Computed properties of Na12Hg2CuAgO8 (Amm2)

This crystal was built from Na6AuCuO4 (Cmmm; itself made from Na3AuO2 by substitution) by replacing 50% of the Cu by Ag in an ordered pattern, then replacing Au by Hg.

Structure relaxed by PBE in a DFT program. Relaxed separately: the machine-learned potential MACE-MPA-0 and r2SCAN.

Computing times, on virtual CPUs of a shared Intel Xeon (Granite Rapids) server
Method | k-points | One run
PBE | 3×3×7 | 2.6 min on 2 CPUs
r2SCAN | 3×3×7 | 2 min on 2 CPUs
MACE-MPA-0 | n/a | under 1 s on 1 CPU
One run is the wall time to compute the 24-atom cell from scratch, at fixed geometry with those k-points, plus any analysis of its bands, orbitals and charges, which differs between methods.

An atom moved by 0.9 Å as the cell relaxed, so its bonds may not be those that it was built with. Spin-orbit coupling is left out of the properties listed below, though the crystal holds Hg.

The crystal is orthorhombic, Amm2 (No. 38), with a = 4.579 Å, b = 13.808 Å, c = 14.187 Å. Its sites are O 4d (0, 0.3344, 0.3515), 4d (0, 0.1605, 0.1493), 4e (1/2, 0.3529, 0.1570), 4e (1/2, 0.1316, 0.3415); Na 4e (1/2, 0.1530, 0.4986), 4d (0, 0.3245, 0.1773), 4e (1/2, 0.3189, 0.3263), 4d (0, 0.1678, 0.3232), 4e (1/2, 0.1747, 0.1720), 2a (0, 0, 0.1885), 2a (0, 0, 0.8163); Ag 2b (1/2, 0, 0.6590); Cu 2b (1/2, 0, 0.3419); Hg 4d (0, 0.1035, 0.0003).

Method | Band gap (eV) | Formation energy (eV/atom) | Volume per atom (Å³)
PBE | 0.39 | −0.997 | 18.69
MACE-MPA-0 | n/a | −1.106 | 18.79
r2SCAN | 0.65 | −1.098 | 17.84

In PBE the gap is indirect; the valence edge is mainly O p.

At 0 K, MACE-MPA-0 finds it unstable, with imaginary vibration at the zone centre (down to 33i cm⁻¹).